Co7RuNi2 (P3m1)

Co7RuNi2 was built from Co7PdNi2 (P3m1; itself made from Co by substitution) by replacing Pd by Ru.

VASP relaxed the cell in r2SCAN, with PBE PAW potentials (Co, Ni, Ru_pv), a 450 eV cutoff, Gaussian smearing of 0.1 eV. A copy was also relaxed with PBEsol (VASP) and the machine-learned potential SevenNet-l3i5.

Computing times, on virtual CPUs of a shared AMD EPYC server
Method | k-points | One run
r2SCAN (VASP) | 15×15×2 | not given
r2SCAN (GPAW) | 15×15×2 | 51 min on 8 CPUs
PBEsol (VASP) | 15×15×2 | not given
SevenNet-l3i5 | n/a | 1 s on 1 CPU
One run is the wall time to compute the 10-atom cell from scratch, at fixed geometry with those k-points, plus any analysis of its bands, orbitals and charges, which differs between methods.

r2SCAN tends to overstate a metal's moments. The density of states is a broadened average over interpolated bands, and can be 20% or more from the value at the Fermi level itself. The spins were started parallel, and another order may lie lower.

The crystal is trigonal (P3m1). Its primitive cell in extended XYZ format, in Å:
10
Lattice="2.5176 0 0 -1.2588 2.1803 0 0 0 20.1486" pbc="T T T"
Co 0 1.454 1.012
Co 0 1.454 5.007
Co 0 1.454 9.005
Co 1.259 0.727 10.947
Co 1.259 0.727 15.245
Co 0 1.454 17.191
Co 1.259 0.727 19.219
Ni 1.259 0.727 3.016
Ni 1.259 0.727 6.998
Ru 0 1.454 13.103

Property | r2SCAN | PBEsol | SevenNet-l3i5
Formation energy (eV/atom) | 0.063 | 0.059 | 0.030
Spin moment per atom (μB) | 1.38 | 1.19 | n/a
Volume per atom (Å³) | 11.06 | 10.73 | 11.31
Bulk modulus (GPa) | n/a | n/a | 201
Density of states at E_F (states/eV per atom) | 0.84 | 1.01 | n/a

It has no band gap in r2SCAN, and the states at the Fermi level are mainly Co d and Ni d.

At 0 K, SevenNet-l3i5 finds no imaginary vibration at the zone centre. In r2SCAN it is unstable against its elements.